Crystal record: La4Pb2O (I4/mmm)

La4Pb2O was derived from La4Sn2O (I4/mmm) by replacing Sn by Pb.

Method
We optimised the atoms and lattice with plane-wave r2SCAN in VASP, keeping the symmetry. We then ran the hybrid HSE06 (VASP) on the result. For comparison we relaxed it with PBEsol (VASP) and the machine-learned potential MACE-MPA-0.

Computing times, on virtual CPUs of a shared Intel Xeon server
Method | k-points | One run
r2SCAN (VASP) | 7×7×7 | 2.4 min on 6 CPUs
PBEsol (VASP) | 7×7×7 | 3.8 min on 2 CPUs
LAK (VASP) | 7×7×7 | 10 min on 2 CPUs
HSE06 (VASP) | 6×6×6 | 25 min on 16 CPUs
MACE-MPA-0 | n/a | under 1 s on 1 CPU
One run is the wall time to compute the 7-atom cell from scratch, at fixed geometry with those k-points, plus any analysis of its bands, orbitals and charges, which differs between methods. HSE06 (VASP) takes its exact exchange from every second k-point along each axis.

HSE06 tends to make a metal's bands too wide and its moments too large, so a GGA is often nearer to measurement. The density of states is a broadened average over interpolated bands, and can be 20% or more from the value at the Fermi level itself. A review of the runs doubts the density of states, as the average over energy may be far from the value at the Fermi level itself, and can even change the other way.

Properties
Formation energy (eV/atom): r2SCAN gives −1.437, PBEsol gives −1.251, MACE-MPA-0 gives −1.265
Volume per atom (Å³): r2SCAN gives 30.38, PBEsol gives 29.08, MACE-MPA-0 gives 30.32
Bulk modulus (GPa): MACE-MPA-0 gives 48
Density of states at E_F (states/eV per atom): r2SCAN gives 1.17, HSE06 gives 0.82, PBEsol gives 1.19

It has no band gap in r2SCAN, and the states at the Fermi level are mainly La d. It has none in HSE06 either.

Stability
At 0 K, MACE-MPA-0 finds it unstable, with imaginary vibration at the zone centre (down to 61i cm⁻¹).

Structure
The crystal is tetragonal (I4/mmm). Its primitive cell in POSCAR format:
La4Pb2O
1.0
0 -4.8634 0
-4.8634 0 0
2.4317 -2.4317 -8.9906
O Pb La
1 2 4
Direct
0 0 0
0.3604 0.6396 0.2793
0.6396 0.3604 0.7207
0.5 0 0
0 0.5 0
0.1758 0.8242 0.6483
0.8242 0.1758 0.3517